Relaxed structures: Hf3PbO8

Biaxial strain was applied to Hf3PbO8 in the (001) plane. Positive strain is tensile. Indices refer to the conventional cell of the ordered crystal (Immm). On the tetragonal axes of the simpler crystal in which Hf and Pb aren't told apart, (001) is of the type {110}. The atoms and the rest of the lattice relaxed, so that the only stress is the imposed one.

Hf3PbO8 (Immm), relaxed in rev-vdW-DF2 (CP2K):
{"group": "Immm", "cell": {"a": 6.536, "b": 6.851, "c": 6.895}, "sites": [["Hf", "2d", 0, 0.5, 0], ["Hf", "4e", 0.2467, 0, 0], ["O", "4g", 0, 0.1924, 0], ["O", "4h", 0, 0.3142, 0.5], ["O", "8m", 0.237, 0.5, 0.2001], ["Pb", "2c", 0, 0, 0.5]]}

Hf3PbO8 (Immm), -1% biaxial strain in the (001) plane, relaxed in r2SCAN (our DFT code):
{"group": "Immm", "cell": {"a": 6.465, "b": 6.805, "c": 6.942}, "sites": [["Hf", "2d", 0, 0.5, 0], ["Hf", "4e", 0.2475, 0, 0], ["O", "4g", 0, 0.1941, 0], ["O", "4h", 0, 0.3103, 0.5], ["O", "8m", 0.2408, 0.5, 0.1999], ["Pb", "2c", 0, 0, 0.5]]}

Hf3PbO8 (Immm), -1% biaxial strain in the (001) plane, relaxed in PBEsol (our DFT code):
{"group": "Immm", "cell": {"a": 6.45, "b": 6.798, "c": 6.941}, "sites": [["Hf", "2d", 0, 0.5, 0], ["Hf", "4e", 0.2472, 0, 0], ["O", "4g", 0, 0.194, 0], ["O", "4h", 0, 0.311, 0.5], ["O", "8m", 0.2399, 0.5, 0.2004], ["Pb", "2c", 0, 0, 0.5]]}

Hf3PbO8 (Immm), -1% biaxial strain in the (001) plane, relaxed in rev-vdW-DF2 (CP2K):
{"group": "Immm", "cell": {"a": 6.471, "b": 6.782, "c": 6.919}, "sites": [["Hf", "2d", 0, 0.5, 0], ["Hf", "4e", 0.2469, 0, 0], ["O", "4g", 0, 0.193, 0], ["O", "4h", 0, 0.3133, 0.5], ["O", "8m", 0.2373, 0.5, 0.2008], ["Pb", "2c", 0, 0, 0.5]]}

Hf3PbO8 (Immm), -2% biaxial strain in the (001) plane, relaxed in r2SCAN (our DFT code):
{"group": "Immm", "cell": {"a": 6.4, "b": 6.736, "c": 6.97}, "sites": [["Hf", "2d", 0, 0.5, 0], ["Hf", "4e", 0.2476, 0, 0], ["O", "4g", 0, 0.1945, 0], ["O", "4h", 0, 0.3096, 0.5], ["O", "8m", 0.2408, 0.5, 0.2009], ["Pb", "2c", 0, 0, 0.5]]}

Hf3PbO8 (Immm), -2% biaxial strain in the (001) plane, relaxed in PBEsol (our DFT code):
{"group": "Immm", "cell": {"a": 6.385, "b": 6.73, "c": 6.969}, "sites": [["Hf", "2d", 0, 0.5, 0], ["Hf", "4e", 0.2473, 0, 0], ["O", "4g", 0, 0.1945, 0], ["O", "4h", 0, 0.3102, 0.5], ["O", "8m", 0.2399, 0.5, 0.2014], ["Pb", "2c", 0, 0, 0.5]]}

Hf3PbO8 (Immm), -2% biaxial strain in the (001) plane, relaxed in rev-vdW-DF2 (CP2K):
{"group": "Immm", "cell": {"a": 6.405, "b": 6.714, "c": 6.944}, "sites": [["Hf", "2d", 0, 0.5, 0], ["Hf", "4e", 0.2472, 0, 0], ["O", "4g", 0, 0.1935, 0], ["O", "4h", 0, 0.3127, 0.5], ["O", "8m", 0.2376, 0.5, 0.2016], ["Pb", "2c", 0, 0, 0.5]]}

Hf3PbO8 (Immm), -3% biaxial strain in the (001) plane, relaxed in r2SCAN (our DFT code):
{"group": "Immm", "cell": {"a": 6.334, "b": 6.667, "c": 6.998}, "sites": [["Hf", "2d", 0, 0.5, 0], ["Hf", "4e", 0.2477, 0, 0], ["O", "4g", 0, 0.1949, 0], ["O", "4h", 0, 0.3089, 0.5], ["O", "8m", 0.2408, 0.5, 0.2019], ["Pb", "2c", 0, 0, 0.5]]}

Hf3PbO8 (Immm), -3% biaxial strain in the (001) plane, relaxed in PBEsol (our DFT code):
{"group": "Immm", "cell": {"a": 6.32, "b": 6.661, "c": 6.998}, "sites": [["Hf", "2d", 0, 0.5, 0], ["Hf", "4e", 0.2474, 0, 0], ["O", "4g", 0, 0.1949, 0], ["O", "4h", 0, 0.3095, 0.5], ["O", "8m", 0.2399, 0.5, 0.2024], ["Pb", "2c", 0, 0, 0.5]]}

Hf3PbO8 (Immm), -3% biaxial strain in the (001) plane, relaxed in rev-vdW-DF2 (CP2K):
{"group": "Immm", "cell": {"a": 6.34, "b": 6.645, "c": 6.969}, "sites": [["Hf", "2d", 0, 0.5, 0], ["Hf", "4e", 0.2474, 0, 0], ["O", "4g", 0, 0.194, 0], ["O", "4h", 0, 0.3118, 0.5], ["O", "8m", 0.2377, 0.5, 0.2024], ["Pb", "2c", 0, 0, 0.5]]}

Hf3PbO8 (Immm), -3% biaxial strain in the (001) plane, other dimensions held, relaxed in r2SCAN (our DFT code):
{"group": "Immm", "cell": {"a": 6.334, "b": 6.667, "c": 6.914}, "sites": [["Hf", "2d", 0, 0.5, 0], ["Hf", "4e", 0.2477, 0, 0], ["O", "4g", 0, 0.1951, 0], ["O", "4h", 0, 0.3087, 0.5], ["O", "8m", 0.2412, 0.5, 0.2014], ["Pb", "2c", 0, 0, 0.5]]}

Hf3PbO8 (Immm), -3% biaxial strain in the (001) plane, other dimensions held, relaxed in PBEsol (our DFT code):
{"group": "Immm", "cell": {"a": 6.32, "b": 6.661, "c": 6.913}, "sites": [["Hf", "2d", 0, 0.5, 0], ["Hf", "4e", 0.2474, 0, 0], ["O", "4g", 0, 0.1951, 0], ["O", "4h", 0, 0.3093, 0.5], ["O", "8m", 0.2404, 0.5, 0.2019], ["Pb", "2c", 0, 0, 0.5]]}

Hf3PbO8 (Immm), -3% biaxial strain in the (001) plane, other dimensions held, relaxed in rev-vdW-DF2 (CP2K):
{"group": "Immm", "cell": {"a": 6.34, "b": 6.645, "c": 6.895}, "sites": [["Hf", "2d", 0, 0.5, 0], ["Hf", "4e", 0.2473, 0, 0], ["O", "4g", 0, 0.1943, 0], ["O", "4h", 0, 0.3117, 0.5], ["O", "8m", 0.2384, 0.5, 0.2019], ["Pb", "2c", 0, 0, 0.5]]}
